Computed properties of Sc3In3WO12 (R3)

The starting structure is that of In6WO12 (R-3), with half of the In replaced by Sc in one ordered arrangement.

HSE06: hybrid DFT (VASP), gave the structure
r2SCAN: meta-GGA DFT (VASP), relaxed for itself
CHGNet 0.3.0+D3(BJ): machine-learned potential, relaxed for itself
LAK: meta-GGA DFT (VASP), at the HSE06 geometry

Computing times, on virtual CPUs of a shared AMD EPYC server
Method | k-points | One run
HSE06 (VASP) | 3×3×3 | 24 min on 16 CPUs
r2SCAN (VASP) | 4×4×4 | 3.6 min on 4 CPUs
LAK (VASP) | 4×4×4 | 9.9 min on 2 CPUs
OFR2 (VASP) | 4×4×4 | 5.8 min on 2 CPUs
MN12-SX (VASP) | 2×2×2 | 7 min on 12 CPUs
G0W0@r2SCAN (VASP) | 3×3×3 | 21 min on 16 CPUs
G0W0+BSE (VASP) | 4×4×4 | 21 min on 16 CPUs
CHGNet 0.3.0+D3(BJ) | n/a | 1.1 s on 1 CPU
One run is the wall time to compute the 19-atom cell from scratch, at fixed geometry with those k-points, plus any analysis of its bands, orbitals and charges, which differs between methods. Semilocal runs correct the energies, forces and stresses of HSE06 (VASP) for a coarse k-mesh, and a single run's time leaves them out. The time of a method with +BSE in its name includes its semilocal bands and screening, but not the run whose gap it borrows.

Spin-orbit coupling is left out of the properties listed below, though the crystal holds W. The HSE06 k-mesh is coarse, which can put its gap about 0.05 eV off. A review of the runs doubts the band gap from MN12-SX (VASP), as the run may have ended in a false, metastable or unconverged electronic or spin state.

The crystal is trigonal, R3 (No. 146, hexagonal axes), with a = 9.390 Å, c = 8.853 Å. Its sites are O 9b (0.2149, 0.0249, 0.610), 9b (0.2050, 0.2209, 0.399), 9b (0.1846, 0.0285, 0.115), 9b (0.4906, 0.3195, 0.210); Sc 9b (0.0789, 0.6281, 0.310); In 9b (0.1164, 0.4219, 0.024); W 3a (0, 0, 0.994). Sc has 7 O at 2.05 to 2.64 Å; In has 6 O at 2.06 to 2.31 Å; W has 6 O at 1.90 to 1.94 Å.

Property | Method and value
Band gap (eV) | HSE06 gives 4.48, r2SCAN gives 3.34, LAK gives 3.52
Formation energy (eV/atom) | HSE06 gives −2.590, r2SCAN gives −2.759
Volume per atom (Å³) | HSE06 gives 11.86, r2SCAN gives 11.92, CHGNet 0.3.0+D3(BJ) gives 12.01
Bulk modulus (GPa) | CHGNet 0.3.0+D3(BJ) gives 146
Harmonic-mean hole mass (m_e) | r2SCAN gives 1.91

In HSE06 the gap is indirect. Excitons were added by the Bethe-Salpeter equation (G0W0+BSE, in VASP), on PBEsol bands moved rigidly to the gap of G0W0@r2SCAN. In tests, such excitons' binding energies lay up to 35% above those of published calculations. The ions are held still. In a polar crystal their screening weakens the real binding, at times severalfold if it is well under 1 eV. The equation's k-mesh and limited bands can put its refractive index 5% off, or 10% near the absorption edge. Too narrow a borrowed gap puts the excitons too low by as much, and an index too high. In G0W0+BSE, the lowest direct exciton's binding energy is 0.89 eV, the lowest bright exciton's energy is 4.38 eV and the mean refractive index at 589 nm is 2.28. The binding energy counts from the smallest direct gap, and that exciton is dark or weak.

At 0 K, CHGNet 0.3.0+D3(BJ) finds no imaginary vibration at the zone centre.